Computed properties of BaNb2O6 (P4/mmm)

BaNb2O6 was modelled from EuNb2O6 (Pmmm; itself made from EuTa2O6 by substitution) by replacing Eu by Ba.

Method
The geometry is from PBEsol (VASP, 520 eV cutoff) under symmetry constraints. Values from the machine-learned potential MACE-MPA-0 follow a separate relaxation.

Computing times, on virtual CPUs of a shared server
Method | k-points | Work | Runs | Total CPU time
PBEsol (VASP) | 8×8×4 | 5 cells of 9 atoms, relaxed | 33 | 3.1 h
MACE-MPA-0 | n/a | 5 cells of 9 atoms, relaxed, some with phonons | 76 | 0.7 min
This crystal was computed as one of a series. A total includes any relaxation, mostly from another method's geometry, and further runs for band edges, spin states, other properties or references, whose cells and meshes can differ.

A machine-learned potential finds that this structure, once disturbed, distorts and gains at least 12 meV per atom.

Structure
Tetragonal, P4/mmm (No. 123), with a = 3.956 Å, c = 8.055 Å
O 4i (0, 1/2, 0.241), 1d (1/2, 1/2, 1/2), 1c (1/2, 1/2, 0)
Nb 2h (1/2, 1/2, 0.264)
Ba 1a (0, 0, 0)

Nb has 6 O at 1.90 to 2.13 Å.

Properties
Property | Method and value
Band gap (eV) | PBEsol gives 1.56
Formation energy (eV/atom) | PBEsol gives −2.941, MACE-MPA-0 gives −2.872
Volume per atom (Å³) | PBEsol gives 14.01, MACE-MPA-0 gives 14.82

In PBEsol the gap is indirect; the valence edge is mainly O p; the conduction edge is mainly Nb d.

Stability
At 0 K, MACE-MPA-0 finds it unstable, with imaginary vibration at the zone centre (down to 186i cm⁻¹).